Ca2CdBr6 (C2/m)

This crystal was modelled from Ca2CdI6 (C2/m) by replacing I by Br.

Method
The geometry is from r2SCAN+D3(BJ) (our DFT code, 500 eV cutoff) under symmetry constraints. Values from the hybrid HSE06+D3(BJ) (our DFT code) and rVV10 (our DFT code) follow a separate relaxation.

Computing times, on virtual CPUs of a shared AMD EPYC server
Method | k-points | One run
r2SCAN+D3(BJ) (our DFT code) | 6×6×3 | 66 s on 1 CPU
rVV10 (our DFT code) | 6×6×3 | 40 s on 1 CPU
GLLB-SC (GPAW) | 6×6×3 | not given
HLE17 (VASP) | 6×6×3 | not given
DD-RSH-CAM (VASP) | 4×4×2 | not given
HSE06+D3(BJ) (our DFT code) | 4×4×2 | 70 s on 1 CPU
One run is the wall time to compute the 9-atom cell from scratch, at fixed geometry with those k-points, plus any analysis of its bands, orbitals and charges, which differs between methods. One run of DD-RSH-CAM (VASP) leaves out the run for its permittivity. Semilocal runs correct the energies, forces and stresses of HSE06+D3(BJ) (our DFT code) for a coarse k-mesh, and a single run's time leaves them out.

The formation energy's elemental references include the Br2 molecule. HSE06+D3(BJ) (our DFT code): In tests on layered crystals, this functional made a layer's own lattice about 1% too small, and put the layers about 3% too close. The HSE06+D3(BJ) k-mesh is coarse, which can put its gap about 0.05 eV off.

Structure
The crystal is monoclinic (C2/m). Its primitive cell in fractional coordinates:
a, b, c = 4.141, 7.536, 9.56 Å; α, β, γ = 101.45°, 90°, 105.95°
Ca 0.6649 0.3299 0.3291
Ca 0.3351 0.6701 0.6709
Cd 0 0 0
Br 0.9763 0.9526 0.703
Br 0.0237 0.0474 0.297
Br 0.6943 0.3886 0.638
Br 0.3057 0.6114 0.362
Br 0.6337 0.2674 0.0204
Br 0.3663 0.7326 0.9796

Ca has 6 Br at 2.88 to 2.89 Å; Cd has 6 Br at 2.79 to 2.81 Å.

Properties
Property | r2SCAN+D3(BJ) | HSE06+D3(BJ) | rVV10
Band gap (eV) | 3.75 | 4.31 | 2.65
Formation energy (eV/atom) | −2.076 | −2.029 | −1.932
Volume per atom (Å³) | 31.18 | 30.01 | 31.24
Bulk modulus (GPa) | n/a | 20 | 19
Harmonic-mean electron mass (m_e) | 0.429 | 0.377 | 0.355
Harmonic-mean hole mass (m_e) | 0.99 | 0.83 | 0.79

In r2SCAN+D3(BJ) the gap is direct; the valence edge is mainly Br p; the conduction edge is mainly Cd s and Br p. HLE17 in the program VASP disagrees on the harmonic-mean electron mass, giving 0.637 m_e. The hybrid DD-RSH-CAM in the program VASP disagrees on the band gap, giving 5.88 eV.

Stability
At 0 K, r2SCAN+D3(BJ) finds no imaginary vibration at the zone centre.